Relaxed structures: YTlSe2

Biaxial strain was applied to YTlSe2 in the (0001) plane. Positive strain is tensile. Indices refer to the conventional cell of the ordered crystal (P63/mmc). The atoms and the rest of the lattice relaxed, so that the only stress is the imposed one.

YTlSe2 (P63/mmc), -2% biaxial strain in the (0001) plane, relaxed in r2SCAN:
{"group": "P6_3/mmc", "cell": {"a": 4.076, "c": 15.774}, "sites": [["Se", "4f", "1/3", "2/3", 0.6028], ["Tl", "2c", "1/3", "2/3", 0.25], ["Y", "2a", 0, 0, 0]]}

YTlSe2 (P63/mmc), -2% biaxial strain in the (0001) plane, relaxed in PBEsol:
{"group": "P6_3/mmc", "cell": {"a": 4.011, "c": 15.527}, "sites": [["Se", "4f", "1/3", "2/3", 0.6049], ["Tl", "2c", "1/3", "2/3", 0.25], ["Y", "2a", 0, 0, 0]]}

YTlSe2 (P63/mmc), -1% biaxial strain in the (0001) plane, relaxed in r2SCAN:
{"group": "P6_3/mmc", "cell": {"a": 4.118, "c": 15.667}, "sites": [["Se", "4f", "1/3", "2/3", 0.6024], ["Tl", "2c", "1/3", "2/3", 0.25], ["Y", "2a", 0, 0, 0]]}

YTlSe2 (P63/mmc), -1% biaxial strain in the (0001) plane, relaxed in PBEsol:
{"group": "P6_3/mmc", "cell": {"a": 4.052, "c": 15.417}, "sites": [["Se", "4f", "1/3", "2/3", 0.6044], ["Tl", "2c", "1/3", "2/3", 0.25], ["Y", "2a", 0, 0, 0]]}

YTlSe2 (P63/mmc), +1% biaxial strain in the (0001) plane, relaxed in r2SCAN:
{"group": "P6_3/mmc", "cell": {"a": 4.201, "c": 15.45}, "sites": [["Se", "4f", "1/3", "2/3", 0.6016], ["Tl", "2c", "1/3", "2/3", 0.25], ["Y", "2a", 0, 0, 0]]}

YTlSe2 (P63/mmc), +1% biaxial strain in the (0001) plane, relaxed in PBEsol:
{"group": "P6_3/mmc", "cell": {"a": 4.134, "c": 15.191}, "sites": [["Se", "4f", "1/3", "2/3", 0.6035], ["Tl", "2c", "1/3", "2/3", 0.25], ["Y", "2a", 0, 0, 0]]}

YTlSe2 (P63/mmc), +2% biaxial strain in the (0001) plane, relaxed in r2SCAN:
{"group": "P6_3/mmc", "cell": {"a": 4.242, "c": 15.34}, "sites": [["Se", "4f", "1/3", "2/3", 0.6012], ["Tl", "2c", "1/3", "2/3", 0.25], ["Y", "2a", 0, 0, 0]]}

YTlSe2 (P63/mmc), +2% biaxial strain in the (0001) plane, relaxed in PBEsol:
{"group": "P6_3/mmc", "cell": {"a": 4.175, "c": 15.076}, "sites": [["Se", "4f", "1/3", "2/3", 0.6031], ["Tl", "2c", "1/3", "2/3", 0.25], ["Y", "2a", 0, 0, 0]]}

YTlSe2 (P63/mmc), +2% biaxial strain in the (0001) plane, other dimensions held, relaxed in r2SCAN:
{"group": "P6_3/mmc", "cell": {"a": 4.242, "c": 15.56}, "sites": [["Se", "4f", "1/3", "2/3", 0.6005], ["Tl", "2c", "1/3", "2/3", 0.25], ["Y", "2a", 0, 0, 0]]}

YTlSe2 (P63/mmc), +2% biaxial strain in the (0001) plane, other dimensions held, relaxed in PBEsol:
{"group": "P6_3/mmc", "cell": {"a": 4.175, "c": 15.305}, "sites": [["Se", "4f", "1/3", "2/3", 0.6024], ["Tl", "2c", "1/3", "2/3", 0.25], ["Y", "2a", 0, 0, 0]]}
